Relaxed structures: Y2IrPd3Ga4

In Y2IrPd3Ga4, one Ir atom in 4 was replaced by Ag or Pt. All runs used one cell of 40 atoms, in which the atoms and the lattice relaxed.

Y2IrPd3Ga4 (P-4m2), relaxed in PBEsol:
{"group": "P-4m2", "cell": {"a": 4.133, "c": 10.425}, "sites": [["Ga", "1c", 0.5, 0.5, 0.5], ["Ga", "1d", 0, 0, 0.5], ["Ga", "2g", 0, 0.5, 0.1309], ["Ir", "1a", 0, 0, 0], ["Pd", "1b", 0.5, 0.5, 0], ["Pd", "2g", 0, 0.5, 0.3635], ["Y", "2g", 0, 0.5, 0.7588]]}

Y2IrPd3Ga4 (P-4m2), relaxed in HISS:
{"group": "P-4m2", "cell": {"a": 4.161, "c": 10.437}, "sites": [["Ga", "1c", 0.5, 0.5, 0.5], ["Ga", "1d", 0, 0, 0.5], ["Ga", "2g", 0, 0.5, 0.1278], ["Ir", "1a", 0, 0, 0], ["Pd", "1b", 0.5, 0.5, 0], ["Pd", "2g", 0, 0.5, 0.363], ["Y", "2g", 0, 0.5, 0.7581]]}

Y2IrPd3Ga4 (P-4m2), relaxed in HSE06:
{"group": "P-4m2", "cell": {"a": 4.175, "c": 10.448}, "sites": [["Ga", "1c", 0.5, 0.5, 0.5], ["Ga", "1d", 0, 0, 0.5], ["Ga", "2g", 0, 0.5, 0.1284], ["Ir", "1a", 0, 0, 0], ["Pd", "1b", 0.5, 0.5, 0], ["Pd", "2g", 0, 0.5, 0.3633], ["Y", "2g", 0, 0.5, 0.7586]]}

Ag substituting for Ir in Y2IrPd3Ga4 (P-4m2), 1 in 4, relaxed in r2SCAN:
{"group": "I-4m2", "cell": {"a": 8.329, "c": 21.05}, "sites": [["Ag", "2a", 0, 0, 0], ["Ga", "2c", 0, 0.5, 0.25], ["Ga", "2d", 0, 0.5, 0.75], ["Ga", "4e", 0, 0, 0.2501], ["Ga", "8h", 0.249, 0.251, 0.25], ["Ga", "8i", 0, 0.2496, 0.565], ["Ga", "8i", 0, 0.261, 0.0671], ["Ir", "2b", 0, 0, 0.5], ["Ir", "4f", 0, 0.5, 0.5015], ["Pd", "8g", 0.2485, 0.2485, 0], ["Pd", "8i", 0, 0.2485, 0.182], ["Pd", "8i", 0, 0.2496, 0.682], ["Y", "8i", 0, 0.2448, 0.3768], ["Y", "8i", 0, 0.2578, 0.8743]]}

Ag substituting for Ir in Y2IrPd3Ga4 (P-4m2), 1 in 4, relaxed in PBEsol:
{"group": "I-4m2", "cell": {"a": 8.222, "c": 21.181}, "sites": [["Ag", "2a", 0, 0, 0], ["Ga", "2c", 0, 0.5, 0.25], ["Ga", "2d", 0, 0.5, 0.75], ["Ga", "4e", 0, 0, 0.2502], ["Ga", "8h", 0.2493, 0.2507, 0.25], ["Ga", "8i", 0, 0.25, 0.5657], ["Ga", "8i", 0, 0.2596, 0.0675], ["Ir", "2b", 0, 0, 0.5], ["Ir", "4f", 0, 0.5, 0.5011], ["Pd", "8g", 0.2488, 0.2488, 0], ["Pd", "8i", 0, 0.2486, 0.1813], ["Pd", "8i", 0, 0.2497, 0.6812], ["Y", "8i", 0, 0.2457, 0.3771], ["Y", "8i", 0, 0.2565, 0.8746]]}

Ag substituting for Ir in Y2IrPd3Ga4 (P-4m2), 1 in 4, relaxed in HSE06:
{"group": "I-4m2", "cell": {"a": 8.292, "c": 21.345}, "sites": [["Ag", "2a", 0, 0, 0], ["Ga", "2c", 0, 0.5, 0.25], ["Ga", "2d", 0, 0.5, 0.75], ["Ga", "4e", 0, 0, 0.2504], ["Ga", "8h", 0.2486, 0.2514, 0.25], ["Ga", "8i", 0, 0.2495, 0.5646], ["Ga", "8i", 0, 0.2638, 0.0668], ["Ir", "2b", 0, 0, 0.5], ["Ir", "4f", 0, 0.5, 0.502], ["Pd", "8g", 0.2482, 0.2482, 0], ["Pd", "8i", 0, 0.2476, 0.1806], ["Pd", "8i", 0, 0.2497, 0.681], ["Y", "8i", 0, 0.2432, 0.3763], ["Y", "8i", 0, 0.2588, 0.8737]]}

Pt substituting for Ir in Y2IrPd3Ga4 (P-4m2), 1 in 4, relaxed in r2SCAN:
{"group": "I-4m2", "cell": {"a": 8.323, "c": 20.971}, "sites": [["Ga", "2c", 0, 0.5, 0.25], ["Ga", "2d", 0, 0.5, 0.75], ["Ga", "4e", 0, 0, 0.2499], ["Ga", "8h", 0.2494, 0.2506, 0.25], ["Ga", "8i", 0, 0.2503, 0.5651], ["Ga", "8i", 0, 0.2534, 0.0656], ["Ir", "2b", 0, 0, 0.5], ["Ir", "4f", 0, 0.5, 0.5004], ["Pd", "8g", 0.2496, 0.2496, 0], ["Pd", "8i", 0, 0.2496, 0.1816], ["Pd", "8i", 0, 0.2498, 0.682], ["Pt", "2a", 0, 0, 0], ["Y", "8i", 0, 0.2483, 0.3777], ["Y", "8i", 0, 0.2525, 0.8768]]}

Pt substituting for Ir in Y2IrPd3Ga4 (P-4m2), 1 in 4, relaxed in PBEsol:
{"group": "I-4m2", "cell": {"a": 8.225, "c": 21.077}, "sites": [["Ga", "2c", 0, 0.5, 0.25], ["Ga", "2d", 0, 0.5, 0.75], ["Ga", "4e", 0, 0, 0.25], ["Ga", "8h", 0.2496, 0.2504, 0.25], ["Ga", "8i", 0, 0.2502, 0.5657], ["Ga", "8i", 0, 0.2531, 0.0661], ["Ir", "2b", 0, 0, 0.5], ["Ir", "4f", 0, 0.5, 0.5004], ["Pd", "8g", 0.2497, 0.2497, 0], ["Pd", "8i", 0, 0.2495, 0.1811], ["Pd", "8i", 0, 0.2499, 0.6812], ["Pt", "2a", 0, 0, 0], ["Y", "8i", 0, 0.2485, 0.3781], ["Y", "8i", 0, 0.2523, 0.8773]]}

Pt substituting for Ir in Y2IrPd3Ga4 (P-4m2), 1 in 4, relaxed in HISS:
{"group": "I-4m2", "cell": {"a": 8.294, "c": 21.049}, "sites": [["Ga", "2c", 0, 0.5, 0.25], ["Ga", "2d", 0, 0.5, 0.75], ["Ga", "4e", 0, 0, 0.25], ["Ga", "8h", 0.2491, 0.2509, 0.25], ["Ga", "8i", 0, 0.2502, 0.5642], ["Ga", "8i", 0, 0.2542, 0.0647], ["Ir", "2b", 0, 0, 0.5], ["Ir", "4f", 0, 0.5, 0.5006], ["Pd", "8g", 0.2495, 0.2495, 0], ["Pd", "8i", 0, 0.2492, 0.1808], ["Pd", "8i", 0, 0.2499, 0.6812], ["Pt", "2a", 0, 0, 0], ["Y", "8i", 0, 0.2479, 0.378], ["Y", "8i", 0, 0.2532, 0.8769]]}

Pt substituting for Ir in Y2IrPd3Ga4 (P-4m2), 1 in 4, relaxed in HSE06:
{"group": "I-4m2", "cell": {"a": 8.286, "c": 21.251}, "sites": [["Ga", "2c", 0, 0.5, 0.25], ["Ga", "2d", 0, 0.5, 0.75], ["Ga", "4e", 0, 0, 0.2501], ["Ga", "8h", 0.2493, 0.2507, 0.25], ["Ga", "8i", 0, 0.2502, 0.5645], ["Ga", "8i", 0, 0.2539, 0.0651], ["Ir", "2b", 0, 0, 0.5], ["Ir", "4f", 0, 0.5, 0.5004], ["Pd", "8g", 0.2495, 0.2495, 0], ["Pd", "8i", 0, 0.2492, 0.1804], ["Pd", "8i", 0, 0.25, 0.6807], ["Pt", "2a", 0, 0, 0], ["Y", "8i", 0, 0.248, 0.3782], ["Y", "8i", 0, 0.253, 0.8772]]}
